Relaxed structures: BaGe2

In BaGe2, one Ge atom in 32 (site 1 of 3) was replaced by Si, Tl or Bi. All runs used one cell of 48 atoms, in which the atoms and the lattice relaxed.

Si substituting for Ge (site 1 of 3) in BaGe2 (Pnma), 1 in 32, relaxed in r2SCAN:
48
Lattice="-9.1674 6.8434 0.0004 9.1674 6.8434 -0.0004 0.0006 6.8434 -11.7024" pbc="T T T"
Ge -6.374 11.978 -11.242
Ge 2.793 11.974 -11.242
Ge -0.72 8.554 -10.664
Ba -6 15.398 -10.598
Ge -0.711 15.398 -10.645
Ba 3.164 15.398 -10.605
Ge -2.821 9.825 -9.988
Ge -2.81 14.129 -9.972
Ge 6.347 14.127 -9.988
Ge -2.81 16.667 -9.972
Ba -0.127 11.975 -9.453
Ba -0.127 18.821 -9.453
Ba -4.71 11.975 -8.099
Ba 4.457 11.977 -8.099
Ge 1.778 7.286 -7.581
Ge 1.778 9.822 -7.581
Ge 1.771 14.129 -7.586
Ge 1.771 16.666 -7.586
Ba -1.415 8.554 -6.967
Ba -1.421 15.398 -6.955
Ge -5.297 8.554 -6.913
Ge 3.877 8.554 -6.903
Ge -1.791 5.134 -6.311
Ge -1.791 11.974 -6.311
Ge 1.795 8.554 -5.388
Ge 1.79 15.398 -5.394
Ge -3.872 11.975 -4.792
Ge 5.296 11.977 -4.792
Ba 1.42 5.133 -4.749
Ba 1.42 11.976 -4.749
Ge -1.772 3.866 -4.121
Ge -1.772 6.403 -4.12
Ge -1.772 10.705 -4.12
Ge -1.772 13.242 -4.121
Ba -4.456 8.554 -3.605
Ba 4.72 8.554 -3.588
Ba 0.115 1.711 -2.249
Ba 0.127 8.554 -2.249
Ge 2.81 3.862 -1.732
Ge -6.357 6.403 -1.732
Ge 2.809 6.399 -1.732
Ge 2.809 10.709 -1.732
Ba -3.166 5.123 -1.104
Ge 0.711 5.131 -1.057
Ba 6.001 5.143 -1.104
Ge 0.711 11.977 -1.057
Ge -2.793 8.554 -0.461
Si 6.401 8.554 -0.394

Si substituting for Ge (site 1 of 3) in BaGe2 (Pnma), 1 in 32, relaxed in PBEsol:
48
Lattice="-8.9742 6.7348 0.0003 8.9742 6.7348 -0.0003 0.0003 6.7348 -11.4485" pbc="T T T"
Ge -6.205 11.789 -10.971
Ge 2.769 11.783 -10.971
Ge -0.684 8.419 -10.391
Ba 3.071 8.419 -10.38
Ge -0.671 15.153 -10.367
Ba 3.071 15.153 -10.39
Ge -2.805 9.692 -9.741
Ge -2.793 13.881 -9.727
Ge 6.169 13.88 -9.741
Ge -2.793 16.426 -9.727
Ba -0.15 11.783 -9.28
Ba -0.15 18.523 -9.28
Ba -4.636 11.785 -7.892
Ba 4.338 11.787 -7.892
Ge 1.691 13.881 -7.452
Ge 1.691 16.425 -7.452
Ge 1.699 7.147 -7.444
Ge 1.699 9.69 -7.444
Ge -5.161 8.419 -6.809
Ba -1.412 8.419 -6.803
Ge 3.82 8.419 -6.796
Ba -1.42 15.153 -6.792
Ge -1.718 5.053 -6.202
Ge -1.718 11.784 -6.202
Ge 1.717 15.153 -5.25
Ge 1.723 8.419 -5.242
Ba 1.418 5.051 -4.659
Ba 1.418 11.786 -4.659
Ge -3.815 11.784 -4.642
Ge 5.159 11.788 -4.643
Ge -1.692 3.782 -4.003
Ge -1.693 6.326 -4.001
Ge -1.693 10.511 -4.001
Ge -1.692 13.055 -4.003
Ba -4.337 8.419 -3.56
Ba 4.647 8.419 -3.538
Ba 0.136 1.684 -2.169
Ba 0.149 8.419 -2.168
Ge 2.793 3.775 -1.723
Ge -6.181 6.327 -1.723
Ge 2.791 6.32 -1.725
Ge 2.791 10.517 -1.725
Ba -3.071 5.039 -1.067
Ge 0.671 5.049 -1.08
Ba 5.903 5.063 -1.068
Ge 0.671 11.788 -1.08
Ge -2.769 8.419 -0.48
Si 6.229 8.419 -0.412

Tl substituting for Ge (site 1 of 3) in BaGe2 (Pnma), 1 in 32, relaxed in r2SCAN:
48
Lattice="-9.1384 6.8688 -0.0108 9.1384 6.8688 0.0108 -0.0138 6.8688 -11.7661" pbc="T T T"
Ge -6.366 12.006 -11.32
Ge 2.772 12.035 -11.31
Ba -6.012 15.455 -10.679
Ge -0.72 15.455 -10.706
Ba 3.03 15.455 -10.58
Ge -0.623 8.586 -10.508
Ge -2.717 9.875 -9.959
Ge -2.817 14.188 -10.024
Ge -2.817 16.722 -10.024
Ge 6.422 14.165 -9.948
Ba -0.154 12.019 -9.505
Ba -0.154 18.891 -9.505
Ba -4.677 12.011 -8.159
Ba 4.462 12.03 -8.148
Ge 1.723 7.307 -7.642
Ge 1.723 9.865 -7.642
Ge 1.766 14.181 -7.588
Ge 1.766 16.729 -7.588
Ge -5.257 8.586 -6.972
Ge 3.826 8.586 -7.035
Ba -1.419 15.455 -6.995
Ba -1.475 8.586 -6.938
Ge -1.773 5.125 -6.338
Ge -1.773 12.047 -6.338
Ge 1.742 8.586 -5.467
Ge 1.811 15.455 -5.405
Ba 1.41 5.155 -4.763
Ge -3.861 12.044 -4.837
Ba 1.41 12.017 -4.763
Ge 5.277 11.997 -4.826
Ge -1.77 3.861 -4.126
Ge -1.772 6.401 -4.15
Ge -1.772 10.771 -4.15
Ge -1.77 13.311 -4.126
Ba 4.657 8.586 -3.754
Ba -4.447 8.586 -3.617
Ba 0.124 8.586 -2.277
Ba 0.147 1.717 -2.243
Ge -6.347 6.402 -1.751
Ge 2.792 3.901 -1.74
Ge 2.837 6.444 -1.734
Ge 2.837 10.728 -1.734
Ba -3.148 5.224 -1.129
Ge 0.707 5.195 -1.06
Ba -3.148 11.948 -1.129
Ge 0.707 11.977 -1.06
Tl 6.155 8.586 -0.655
Ge -2.785 8.586 -0.45

Tl substituting for Ge (site 1 of 3) in BaGe2 (Pnma), 1 in 32, relaxed in PBEsol:
48
Lattice="-8.9399 6.7615 -0.0037 8.9399 6.7615 0.0037 -0.0047 6.7615 -11.4985" pbc="T T T"
Ge -6.176 11.815 -11.028
Ge 2.764 11.85 -11.025
Ba -5.892 15.213 -10.464
Ge -0.68 15.213 -10.422
Ba 2.952 15.213 -10.345
Ge -0.539 8.452 -10.188
Ge -2.799 13.943 -9.765
Ge -2.799 16.484 -9.765
Ge -2.678 9.737 -9.693
Ge 6.262 13.929 -9.69
Ba -0.169 11.85 -9.324
Ba -0.169 18.577 -9.324
Ba -4.602 11.826 -7.939
Ba 4.338 11.839 -7.935
Ge 1.624 7.165 -7.515
Ge 1.624 9.739 -7.515
Ge 1.688 13.935 -7.438
Ge 1.687 16.492 -7.438
Ge 3.754 8.452 -6.96
Ge -5.113 8.452 -6.852
Ba -1.414 15.213 -6.824
Ba -1.485 8.452 -6.74
Ge -1.698 5.04 -6.223
Ge -1.698 11.863 -6.223
Ge 1.656 8.452 -5.334
Ge 1.741 15.213 -5.248
Ba 1.407 5.075 -4.667
Ba 1.407 11.829 -4.667
Ge 5.14 11.808 -4.675
Ge -3.8 11.857 -4.679
Ge -1.691 3.765 -3.997
Ge -1.688 6.315 -4.02
Ge -1.688 10.589 -4.02
Ge -1.691 13.138 -3.997
Ba 4.569 8.452 -3.736
Ba -4.322 8.452 -3.551
Ba 0.147 8.452 -2.2
Ba 0.176 1.69 -2.149
Ge 2.777 3.829 -1.736
Ge -6.163 6.313 -1.74
Ge 2.84 6.381 -1.721
Ge 2.84 10.522 -1.721
Ba -3.041 5.146 -1.08
Ge 0.677 5.134 -1.084
Ba -3.041 11.758 -1.08
Ge 0.677 11.77 -1.084
Tl 6.001 8.452 -0.676
Ge -2.763 8.452 -0.47

Bi substituting for Ge (site 1 of 3) in BaGe2 (Pnma), 1 in 32, relaxed in r2SCAN:
48
Lattice="-9.1555 6.8722 -0.0053 9.1555 6.8722 0.0053 -0.0068 6.8722 -11.7527" pbc="T T T"
Ge -6.358 12.017 -11.292
Ge 2.798 12.036 -11.286
Ba -6.001 15.463 -10.666
Ge -0.713 15.463 -10.702
Ge -0.622 8.59 -10.585
Ba 3.088 15.463 -10.605
Ge -2.808 14.195 -10.01
Ge -2.808 16.73 -10.01
Ge -2.738 9.865 -9.883
Ge 6.418 14.188 -9.877
Ba -0.123 12.064 -9.459
Ba -0.123 18.861 -9.459
Ba -4.717 12.039 -8.154
Ba 4.439 12.013 -8.149
Ge 1.72 7.314 -7.637
Ge 1.72 9.866 -7.637
Ge 1.789 14.191 -7.604
Ge 1.789 16.734 -7.604
Ge 3.821 8.59 -7.001
Ba -1.405 15.463 -6.981
Ge -5.263 8.59 -6.946
Ba -1.444 8.59 -6.883
Ge -1.793 5.147 -6.349
Ge -1.793 12.033 -6.349
Ge 1.747 8.59 -5.449
Ge 1.816 15.463 -5.416
Ba 1.399 5.152 -4.759
Ge -3.879 12.048 -4.837
Ba 1.399 12.028 -4.759
Ge 5.277 12.005 -4.831
Ge -1.791 3.859 -4.128
Ge -1.786 6.402 -4.142
Ge -1.786 10.778 -4.142
Ge -1.791 13.321 -4.128
Ba 4.629 8.59 -3.721
Ba -4.458 8.59 -3.613
Ba 0.222 1.718 -2.363
Ba 0.125 8.59 -2.275
Ge 2.804 3.892 -1.736
Ge -6.351 6.416 -1.742
Ge 2.805 6.432 -1.738
Ge 2.805 10.749 -1.738
Ba -3.167 5.242 -1.134
Ba -3.167 11.939 -1.134
Ge 0.707 5.147 -1.037
Ge 0.707 12.033 -1.037
Bi 6.333 8.59 -0.634
Ge -2.792 8.59 -0.452

Bi substituting for Ge (site 1 of 3) in BaGe2 (Pnma), 1 in 32, relaxed in PBEsol:
48
Lattice="-8.977 6.7638 -0.001 8.977 6.7638 0.001 -0.0012 6.7638 -11.4676" pbc="T T T"
Ge -6.195 11.824 -10.99
Ge 2.782 11.849 -10.989
Ba -5.894 15.219 -10.429
Ge -0.679 15.219 -10.388
Ba 3.029 15.219 -10.355
Ge -0.556 8.455 -10.228
Ge -2.8 13.943 -9.732
Ge -2.8 16.494 -9.732
Ge -2.725 9.738 -9.618
Ge 6.252 13.935 -9.617
Ba -0.135 11.883 -9.272
Ba -0.135 18.554 -9.272
Ba 4.328 11.818 -7.92
Ba -4.649 11.856 -7.921
Ge 1.627 7.167 -7.497
Ge 1.627 9.743 -7.497
Ge 1.709 13.939 -7.446
Ge 1.709 16.498 -7.446
Ge 3.754 8.455 -6.909
Ge -5.137 8.455 -6.827
Ba -1.391 15.219 -6.8
Ba -1.452 8.455 -6.705
Ge -1.726 5.065 -6.217
Ge -1.726 11.844 -6.217
Ge 1.664 8.455 -5.307
Ge 1.755 15.219 -5.254
Ba 1.396 5.073 -4.662
Ba 1.396 11.837 -4.662
Ge 5.15 11.821 -4.66
Ge -3.827 11.852 -4.661
Ge -1.715 3.772 -3.991
Ge -1.704 6.324 -4.003
Ge -1.704 10.585 -4.003
Ge -1.715 13.138 -3.991
Ba 4.554 8.455 -3.695
Ba -4.34 8.455 -3.551
Ba 0.251 1.691 -2.246
Ba 0.149 8.455 -2.185
Ge 2.803 3.816 -1.734
Ge -6.174 6.33 -1.735
Ge 2.805 6.363 -1.729
Ge 2.805 10.546 -1.729
Ge 0.678 5.074 -1.071
Ba -3.073 5.158 -1.08
Ba -3.073 11.751 -1.08
Ge 0.678 11.836 -1.071
Bi 6.19 8.455 -0.635
Ge -2.773 8.455 -0.467
